Relaxed structures: AgAl3

One point defect at a time was put into strained AgAl3: Al vacancy (next to 12 Al); Al interstitial; C interstitial. The perfect cell has 32 atoms. Its lattice was held, and the atoms relaxed.

A neutral Al vacancy (next to 12 Al) in AgAl3 (P4/mmm), under -1% of biaxial strain in the (001) plane, 32-atom cell, relaxed in PBE (VASP):
{"group": "I4/mmm", "cell": {"a": 8.088, "c": 16.089}, "sites": [["Ag", "4d", 0, 0.5, 0.25], ["Ag", "4e", 0, 0, 0.2484], ["Ag", "8f", 0.25, 0.25, 0.25], ["Al", "2b", 0, 0, 0.5], ["Al", "4c", 0, 0.5, 0], ["Al", "8h", 0.2471, 0.2471, 0], ["Al", "16n", 0, 0.2465, 0.1229], ["Al", "16n", 0, 0.2499, 0.3747]]}

A neutral Al interstitial in AgAl3 (P4/mmm), under -1% of biaxial strain in the (001) plane, 32-atom cell, relaxed in PBE (VASP):
33
Lattice="-5.7192 5.7192 0 5.7192 5.7192 0 5.7192 0 -8.0446" pbc="T T T"
Al 5.724 2.863 -8.004
Al 5.715 8.582 -8.004
Al 8.579 5.701 -7.513
Al 1.443 4.297 -6.177
Al 4.276 4.297 -6.177
Al 1.439 7.134 -6.17
Al 4.28 7.134 -6.17
Al 4.336 1.475 -6.023
Al 7.097 4.236 -6.012
Al 7.103 7.194 -6.023
Al 4.341 9.955 -6.012
Al 2.86 5.711 -4.356
Ag 5.712 2.862 -4.212
Ag 5.727 8.581 -4.212
Ag 2.86 2.909 -4.118
Ag 0.054 5.72 -4.115
Ag 5.665 5.72 -4.115
Ag 8.579 5.715 -4.117
Ag 2.86 8.521 -4.112
Al 1.508 1.359 -2.086
Al 1.142 3.994 -2.107
Al 4.577 3.994 -2.107
Al -1.497 4.364 -2.086
Al -1.508 7.079 -2.086
Al 1.108 7.463 -2.111
Al 4.611 7.463 -2.111
Al 1.497 10.083 -2.086
Ag 2.86 5.756 -1.862
Al 2.86 2.909 -0.079
Al -2.86 5.714 -0.057
Al 0.061 5.721 -0.087
Al 5.658 5.721 -0.087
Al 2.86 8.506 -0.096

A neutral C interstitial in AgAl3 (P4/mmm), under -1% of biaxial strain in the (001) plane, 32-atom cell, relaxed in PBE (VASP):
{"group": "I4mm", "cell": {"a": 8.088, "c": 16.089}, "sites": [["Ag", "2a", 0, 0, 0.4771], ["Ag", "2a", 0, 0, 0.9956], ["Ag", "4b", 0, 0.5, 0.4978], ["Ag", "8c", 0.2491, 0.2491, 0.9957], ["Al", "2a", 0, 0, 0.2428], ["Al", "2a", 0, 0, 0.7592], ["Al", "4b", 0, 0.5, 0.2457], ["Al", "8c", 0.2448, 0.2448, 0.2481], ["Al", "8d", 0, 0.2493, 0.1198], ["Al", "8d", 0, 0.2512, 0.8721], ["Al", "8d", 0, 0.2543, 0.621], ["Al", "8d", 0, 0.2554, 0.3695], ["C", "2a", 0, 0, 0.6339]]}
